Sn4Ge3Pb3 (R3m)

This crystal was modelled from Sn4Ge3Si3 (R3m; itself made from Ge by substitution) by replacing Si by Pb.

r2SCAN: meta-GGA DFT (our DFT code), gave the structure
PET-OMAD-S: machine-learned potential, relaxed for itself
vdW-DF3-opt1: plane-wave DFT (Quantum ESPRESSO), at the r2SCAN geometry

Computing times, on virtual CPUs of a shared AMD EPYC server
Method | k-points | One run
r2SCAN (our DFT code) | 8×8×8 | 2.1 min on 2 CPUs
vdW-DF3-opt1 (Quantum ESPRESSO) | 8×8×8 | not given
MS2 (VASP) | 8×8×8 | not given
HSE06 (our DFT code) | 8×8×8 | 2 min on 16 CPUs
PET-OMAD-S | n/a | under 1 s on 1 CPU
One run is the wall time to compute the 10-atom cell from scratch, at fixed geometry with those k-points, plus any analysis of its bands, orbitals and charges, which differs between methods.

vdW-DF3-opt1 is a nonlocal van der Waals functional of the third generation, whose exchange and kernel were fitted together to molecular dimers. The density of states is a broadened average over interpolated bands, and can be 20% or more from the value at the Fermi level itself.

data_Sn4Ge3Pb3
_symmetry_space_group_name_H-M 'R3m'
_symmetry_Int_Tables_number 160
_cell_length_a 4.541
_cell_length_b 4.541
_cell_length_c 56.012
_cell_angle_alpha 90
_cell_angle_beta 90
_cell_angle_gamma 120
loop_
_atom_site_label
_atom_site_fract_x
_atom_site_fract_y
_atom_site_fract_z
Pb1 0 0 0.6502
Pb2 0 0 0.5963
Pb3 0 0 0.4011
Ge1 0 0 0.9997
Ge2 0 0 0.2472
Ge3 0 0 0.852
Sn1 0 0 0.1996
Sn2 0 0 0.8044
Sn3 0 0 0.4529
Sn4 0 0 0.0468

At 0 K, r2SCAN finds no imaginary vibration at the zone centre. In r2SCAN it is unstable against its elements.

Property | Method and value
Formation energy (eV/atom) | r2SCAN gives 0.132, PET-OMAD-S gives 0.151
Volume per atom (Å³) | r2SCAN gives 33.34, PET-OMAD-S gives 32.88
Bulk modulus (GPa) | PET-OMAD-S gives 40
Density of states within 0.4 eV of E_F (states/eV per atom) | r2SCAN gives 0.15, vdW-DF3-opt1 gives 0.19

It has no band gap in r2SCAN, and the states at the Fermi level are mainly Sn p, Pb p and Ge p. It has none in HSE06 either.